Relaxed structures: CaTi2O5

In CaTi2O5, every Ca atom was replaced by Mg, Ba or Pb. Each began in the structure of CaTi2O5, and the atoms and the lattice relaxed within its symmetry.

CaTi2O5 (Pmmn), relaxed in PBEsol (our DFT code):
{"group": "Pmmn", "origin": 2, "cell": {"a": 3.585, "b": 11.581, "c": 4.895}, "sites": [["Ca", "2a", 0.25, 0.25, 0.1355], ["O", "2b", 0.25, 0.75, 0.5427], ["O", "4e", 0.25, 0.0756, 0.4638], ["O", "4e", 0.25, 0.6283, 0.0542], ["Ti", "4e", 0.25, 0.5984, 0.3959]]}

CaTi2O5 (Pmmn), relaxed in BEEF-vdW (VASP):
{"group": "Pmmn", "origin": 2, "cell": {"a": 3.631, "b": 11.794, "c": 5.082}, "sites": [["Ca", "2a", 0.25, 0.25, 0.1254], ["O", "2b", 0.25, 0.75, 0.5554], ["O", "4e", 0.25, 0.0749, 0.4601], ["O", "4e", 0.25, 0.6295, 0.0732], ["Ti", "4e", 0.25, 0.5998, 0.4046]]}

CaTi2O5 (Pmmn), relaxed in r2SCAN (our DFT code):
{"group": "Pmmn", "origin": 2, "cell": {"a": 3.607, "b": 11.6, "c": 4.903}, "sites": [["Ca", "2a", 0.25, 0.25, 0.1375], ["O", "2b", 0.25, 0.75, 0.54], ["O", "4e", 0.25, 0.0757, 0.4675], ["O", "4e", 0.25, 0.6272, 0.0526], ["Ti", "4e", 0.25, 0.5982, 0.3941]]}

CaTi2O5 (Pmmn), relaxed in WC (SIESTA):
{"group": "Pmmn", "origin": 2, "cell": {"a": 3.606, "b": 11.544, "c": 4.826}, "sites": [["Ca", "2a", 0.25, 0.25, 0.1451], ["O", "2b", 0.25, 0.75, 0.528], ["O", "4e", 0.25, 0.0765, 0.4724], ["O", "4e", 0.25, 0.6257, 0.036], ["Ti", "4e", 0.25, 0.5971, 0.3848]]}

MgTi2O5 (Pmmn), unstable to distortion according to a learned potential, relaxed in PBEsol (our DFT code):
{"group": "Pmmn", "origin": 2, "cell": {"a": 3.356, "b": 11.92, "c": 4.802}, "sites": [["Mg", "2a", 0.25, 0.25, 0.1083], ["O", "2b", 0.25, 0.75, 0.5849], ["O", "4e", 0.25, 0.0713, 0.4187], ["O", "4e", 0.25, 0.6418, 0.075], ["Ti", "4e", 0.25, 0.6038, 0.4205]]}

MgTi2O5 (Pmmn), unstable to distortion according to a learned potential, relaxed in BEEF-vdW (VASP):
{"group": "Pmmn", "origin": 2, "cell": {"a": 3.381, "b": 12.174, "c": 4.907}, "sites": [["Mg", "2a", 0.25, 0.25, 0.0993], ["O", "2b", 0.25, 0.75, 0.596], ["O", "4e", 0.25, 0.0708, 0.4157], ["O", "4e", 0.25, 0.6431, 0.0874], ["Ti", "4e", 0.25, 0.6053, 0.428]]}

MgTi2O5 (Pmmn), unstable to distortion according to a learned potential, relaxed in r2SCAN (our DFT code):
{"group": "Pmmn", "origin": 2, "cell": {"a": 3.375, "b": 11.902, "c": 4.802}, "sites": [["Mg", "2a", 0.25, 0.25, 0.119], ["O", "2b", 0.25, 0.75, 0.58], ["O", "4e", 0.25, 0.0723, 0.4243], ["O", "4e", 0.25, 0.6407, 0.0692], ["Ti", "4e", 0.25, 0.6035, 0.4148]]}

MgTi2O5 (Pmmn), unstable to distortion according to a learned potential, relaxed in WC (SIESTA):
{"group": "Pmmn", "origin": 2, "cell": {"a": 3.392, "b": 11.814, "c": 4.771}, "sites": [["Mg", "2a", 0.25, 0.25, 0.1273], ["O", "2b", 0.25, 0.75, 0.5665], ["O", "4e", 0.25, 0.0736, 0.4293], ["O", "4e", 0.25, 0.639, 0.0556], ["Ti", "4e", 0.25, 0.6022, 0.4053]]}

BaTi2O5 (Pmmn), relaxed in BEEF-vdW (VASP):
{"group": "Pmmn", "origin": 2, "cell": {"a": 3.86, "b": 11.514, "c": 5.644}, "sites": [["Ba", "2a", 0.25, 0.25, 0.0997], ["O", "2b", 0.25, 0.75, 0.5535], ["O", "4e", 0.25, 0.0743, 0.4897], ["O", "4e", 0.25, 0.6171, 0.1119], ["Ti", "4e", 0.25, 0.5971, 0.4129]]}

BaTi2O5 (Pmmn), relaxed in r2SCAN (our DFT code):
{"group": "Pmmn", "origin": 2, "cell": {"a": 3.825, "b": 11.372, "c": 5.538}, "sites": [["Ba", "2a", 0.25, 0.25, 0.0995], ["O", "2b", 0.25, 0.75, 0.5507], ["O", "4e", 0.25, 0.0745, 0.492], ["O", "4e", 0.25, 0.6161, 0.1073], ["Ti", "4e", 0.25, 0.5966, 0.4115]]}

BaTi2O5 (Pmmn), relaxed in WC (SIESTA):
{"group": "Pmmn", "origin": 2, "cell": {"a": 3.827, "b": 11.362, "c": 5.361}, "sites": [["Ba", "2a", 0.25, 0.25, 0.1047], ["O", "2b", 0.25, 0.75, 0.5415], ["O", "4e", 0.25, 0.0754, 0.4946], ["O", "4e", 0.25, 0.6137, 0.0891], ["Ti", "4e", 0.25, 0.5954, 0.4046]]}

PbTi2O5 (Pmmn), relaxed in BEEF-vdW (VASP):
{"group": "Pmmn", "origin": 2, "cell": {"a": 3.76, "b": 11.738, "c": 5.339}, "sites": [["O", "2b", 0.25, 0.75, 0.5466], ["O", "4e", 0.25, 0.0738, 0.4809], ["O", "4e", 0.25, 0.62, 0.0884], ["Pb", "2a", 0.25, 0.25, 0.1113], ["Ti", "4e", 0.25, 0.5976, 0.4069]]}

PbTi2O5 (Pmmn), relaxed in WC (SIESTA):
{"group": "Pmmn", "origin": 2, "cell": {"a": 3.761, "b": 11.586, "c": 4.829}, "sites": [["O", "2b", 0.25, 0.75, 0.507], ["O", "4e", 0.25, 0.0751, 0.4973], ["O", "4e", 0.25, 0.6099, 0.031], ["Pb", "2a", 0.25, 0.25, 0.1298], ["Ti", "4e", 0.25, 0.5929, 0.3833]]}

PbTi2O5 (Pmmn), held on the lattice of CaTi2O5, relaxed in PBEsol (our DFT code):
{"group": "Pmmn", "origin": 2, "cell": {"a": 3.585, "b": 11.581, "c": 4.895}, "sites": [["O", "2b", 0.25, 0.75, 0.4919], ["O", "4e", 0.25, 0.075, 0.4864], ["O", "4e", 0.25, 0.6095, 0.0274], ["Pb", "2a", 0.25, 0.25, 0.1387], ["Ti", "4e", 0.25, 0.5932, 0.3745]]}

PbTi2O5 (Pmmn), held on the lattice of CaTi2O5, relaxed in BEEF-vdW (VASP):
{"group": "Pmmn", "origin": 2, "cell": {"a": 3.631, "b": 11.795, "c": 5.082}, "sites": [["O", "2b", 0.25, 0.75, 0.5075], ["O", "4e", 0.25, 0.0744, 0.4803], ["O", "4e", 0.25, 0.6124, 0.0496], ["Pb", "2a", 0.25, 0.25, 0.13], ["Ti", "4e", 0.25, 0.5951, 0.3855]]}

PbTi2O5 (Pmmn), held on the lattice of CaTi2O5, relaxed in r2SCAN (our DFT code):
{"group": "Pmmn", "origin": 2, "cell": {"a": 3.607, "b": 11.599, "c": 4.903}, "sites": [["O", "2b", 0.25, 0.75, 0.4917], ["O", "4e", 0.25, 0.0749, 0.4893], ["O", "4e", 0.25, 0.6085, 0.0274], ["Pb", "2a", 0.25, 0.25, 0.1401], ["Ti", "4e", 0.25, 0.593, 0.3735]]}

PbTi2O5 (Pmmn), held on the lattice of CaTi2O5, relaxed in WC (SIESTA):
{"group": "Pmmn", "origin": 2, "cell": {"a": 3.606, "b": 11.546, "c": 4.828}, "sites": [["O", "2b", 0.25, 0.75, 0.4735], ["O", "4e", 0.25, 0.0755, 0.4958], ["O", "4e", 0.25, 0.6054, 0.0081], ["Pb", "2a", 0.25, 0.25, 0.1465], ["Ti", "4e", 0.25, 0.5913, 0.3623]]}
